Trigonal V2WNb2C5 from first principles

The starting structure is that of Nb4WC5 (R-3m), with half of the Nb replaced by V in one ordered arrangement.

VASP relaxed the cell in PBEsol, with PBE PAW potentials (C, V_sv, Nb_sv, W_sv), a 520 eV cutoff, Gaussian smearing of 0.1 eV. A copy was also relaxed with the machine-learned potential PET-OMAD-S.

Computing times, on virtual CPUs of a shared server
Method | k-points | One run
PBEsol (VASP) | 11×11×11 | 4.5 min on 2 CPUs
PET-OMAD-S | n/a | under 1 s on 1 CPU
One run is the wall time to compute the 10-atom cell from scratch, at fixed geometry with those k-points, plus any analysis of its bands, orbitals and charges, which differs between methods.

The density of states is a broadened average over interpolated bands, and can be 20% or more from the value at the Fermi level itself. The formation energy's elemental references include diamond-cubic C.

Trigonal, R-3m (No. 166, hexagonal axes), with a = 3.050 Å, c = 37.132 Å
C 6c (0, 0, 0.3952), 3a (0, 0, 0), 6c (0, 0, 0.2005)
V 6c (0, 0, 0.3022)
Nb 6c (0, 0, 0.0969)
W 3b (0, 0, 1/2)

At 0 K, PET-OMAD-S finds it unstable, with imaginary vibration in a supercell of 40 atoms (down to 132i cm⁻¹).

Method | Formation energy (eV/atom) | Volume per atom (Å³) | Bulk modulus (GPa) | Density of states at E_F (states/eV per atom)
PBEsol | −0.401 | 9.97 | n/a | 0.51
PET-OMAD-S | −0.399 | 9.96 | 299 | n/a

It has no band gap in PBEsol, and the states at the Fermi level are mainly V d and Nb d.